Computed properties of WMoS2Te2 (P2/m)

The starting structure is that of WS2 (P6_3/mmc), with 1/2 of the W replaced by Mo and 1/2 of the S replaced by Te in one ordered arrangement.

Structure relaxed by HSE06+D3 in the program VASP. Also run on that structure: G0W0@r2SCAN (VASP). Relaxed separately: r2SCAN+D3(BJ) (our DFT code).

Computing times, on virtual CPUs of a shared Intel Xeon server
Method | k-points | One run
HSE06+D3 (VASP) | 4×6×2 | not given
r2SCAN+D3(BJ) (our DFT code) | 5×8×2 | 2.1 min on 2 CPUs
SCAN+rVV10 (VASP) | 5×8×2 | not given
r2SCAN+D3(BJ)-ATM (our DFT code) | 5×8×2 | 66 s on 8 CPUs
HISS (our DFT code) | 3×5×1 | 4.1 min on 1 CPU
G0W0@r2SCAN (VASP) | 4×6×2 | not given
PBEsol+DMFT (w2dynamics) | 10×6×4 | not given
One run is the wall time to compute the 12-atom cell from scratch, at fixed geometry with those k-points, plus any analysis of its bands, orbitals and charges, which differs between methods. Semilocal runs correct the energies, forces and stresses of HSE06+D3 (VASP) for a coarse k-mesh, and a single run's time leaves them out. DMFT's k-points and times are for primitive cells, which can have fewer atoms, and one run covers its bands and all the iterations of its loop.

The G0W0@r2SCAN gap is rough, as its basis and k-mesh aren't fully converged. Spin-orbit coupling is left out of the properties listed below, though the crystal holds Te and W. The formation energy's elemental references include the S8 molecule. HSE06+D3 (VASP): In tests on layered crystals, this functional mostly had a layer's own lattice within 1%, but put the layers 2 to 3% too far apart. The HSE06+D3 k-mesh is coarse, which can put its gap about 0.05 eV off.

data_WMoS2Te2
_symmetry_space_group_name_H-M 'P2/m'
_symmetry_Int_Tables_number 10
_cell_length_a 5.736
_cell_length_b 3.31
_cell_length_c 13.341
_cell_angle_alpha 90
_cell_angle_beta 90.04
_cell_angle_gamma 90
loop_
_atom_site_label
_atom_site_fract_x
_atom_site_fract_y
_atom_site_fract_z
S1 0.3328 0 0.1173
S2 0.8336 0.5 0.1174
Mo1 0.6682 0 0.2281
Te1 0.167 0.5 0.6309
Te2 0.3342 0 0.3684
W1 0.1651 0.5 0.2266

Property | Method and value
Band gap (eV) | HSE06+D3 gives 0.77, G0W0@r2SCAN gives 0.67, r2SCAN+D3(BJ) gives 0.33
Formation energy (eV/atom) | r2SCAN+D3(BJ) gives −0.537
Volume per atom (Å³) | HSE06+D3 gives 21.11, r2SCAN+D3(BJ) gives 21.50
Harmonic-mean hole mass (m_e) | r2SCAN+D3(BJ) gives 0.79

In HSE06+D3 the gap is indirect; the valence edge is mainly S p, Mo d and W d. The machine-learned potential PET-OMAD-S+D3(BJ) disagrees on the volume per atom, giving 19.51 Å³. Dynamical mean-field theory (PBEsol+DMFT in w2dynamics; U = 3.2 eV and J = 0.53 eV on Mo d; a static U of 3 eV on S p and 2 eV on Te p) describes the paramagnet at 600 K. Such results depend on U and J, and a gap is typically 0.6 eV off. The paramagnet is an insulator, whose states are 30% Mo d just below the gap and 41% just above. It has a gap of about 0.4 eV and no large unscreened d moment.

At 0 K, rVV10 in our DFT code finds no imaginary vibration at the zone centre.